Crystal record: CaZnSn2 (P4/mmm)

The starting structure is that of CaSn3 (Pm-3m), with 1/3 of the Sn replaced by Zn in one ordered arrangement.

PBE: plane-wave DFT (VASP), gave the structure
PET-OMat-S: machine-learned potential, relaxed for itself
LAK: meta-GGA DFT (VASP), at the PBE geometry

Computing times, on virtual CPUs of a shared server
Method | k-points | One run
PBE (VASP) | 8×8×8 | 62 s on 1 CPU
LAK (VASP) | 8×8×8 | 6.3 min on 2 CPUs
PET-OMat-S | n/a | under 1 s on 1 CPU
One run is the wall time to compute the 4-atom cell from scratch, at fixed geometry with those k-points, plus any analysis of its bands, orbitals and charges, which differs between methods.

A machine-learned potential finds that this structure, once disturbed, distorts and gains at least 38 meV per atom. The density of states is a broadened average over interpolated bands, and can be 20% or more from the value at the Fermi level itself. The Fermi velocity is from interpolated bands, which at times puts it 10 to 20% too low.

The crystal is tetragonal (P4/mmm). Its primitive cell in fractional coordinates:
a, b, c = 4.636, 4.636, 4.57 Å; α, β, γ = 90°, 90°, 90°
Ca 0 0 0
Zn 0.5 0.5 0
Sn 0.5 0 0.5
Sn 0 0.5 0.5

Property | PBE | PET-OMat-S | LAK
Formation energy (eV/atom) | −0.306 | −0.329 | n/a
Volume per atom (Å³) | 24.55 | 24.68 | n/a
Bulk modulus (GPa) | n/a | 43 | n/a
Density of states at E_F (states/eV per atom) | 0.48 | n/a | 0.44
Mean Fermi velocity (10⁵ m/s) | 6.6 | n/a | 7.2

It has no band gap in PBE. With 10×10×10 k-points in place of 8×8×8, PBE gives a mean Fermi velocity of 7.3 × 10⁵ m/s.

At 0 K, PET-OMat-S finds it unstable, with imaginary vibration in a supercell of 32 atoms (down to 58i cm⁻¹).